Relaxed structures: TaWSe4

The amount of Bi in TaWSe4 was varied, by putting it in place of one Se atom (next to 3 Ta) in cells of 24 and 6 atoms. In each cell the atoms and the lattice relaxed.

TaWSe4 (P-6m2), relaxed in PBE+D3(BJ) (VASP):
{"group": "P-6m2", "cell": {"a": 3.363, "c": 12.547}, "sites": [["Se", "2g", 0, 0, 0.1316], ["Se", "2h", "1/3", "2/3", 0.3644], ["Ta", "1f", "2/3", "1/3", 0.5], ["W", "1e", "2/3", "1/3", 0]]}

Bi substituting for Se (next to 3 Ta) in TaWSe4 (P-6m2), 6.25% Bi, relaxed in PBE+D3(BJ) (VASP):
{"group": "P3m1", "cell": {"a": 6.652, "c": 13.113}, "sites": [["Bi", "1a", 0, 0, 0.6656], ["Se", "1a", 0, 0, 0.3518], ["Se", "1b", "1/3", "2/3", 0.1342], ["Se", "1b", "1/3", "2/3", 0.8788], ["Se", "3d", 0.0029, 0.5015, 0.3595], ["Se", "3d", 0.3323, 0.1661, 0.1347], ["Se", "3d", 0.3362, 0.1681, 0.8806], ["Se", "3d", 0.5008, 0.0016, 0.6224], ["Ta", "1c", "2/3", "1/3", 0.491], ["Ta", "3d", 0.1608, 0.3216, 0.4855], ["W", "1c", "2/3", "1/3", 0.0091], ["W", "3d", 0.1668, 0.3336, 0.0071]]}

Bi substituting for Se (next to 3 Ta) in TaWSe4 (P-6m2), 25% Bi, relaxed in PBE+D3(BJ) (VASP):
6
Lattice="3.2982 0 0 -1.6491 2.8563 0 0 0 13.8492" pbc="T T T"
W 1.649 0.952 0.157
Se 0 0 1.834
Se 0 1.904 4.82
Ta 1.649 0.952 6.532
Bi 0 1.904 8.954
Se 0 0 12.326
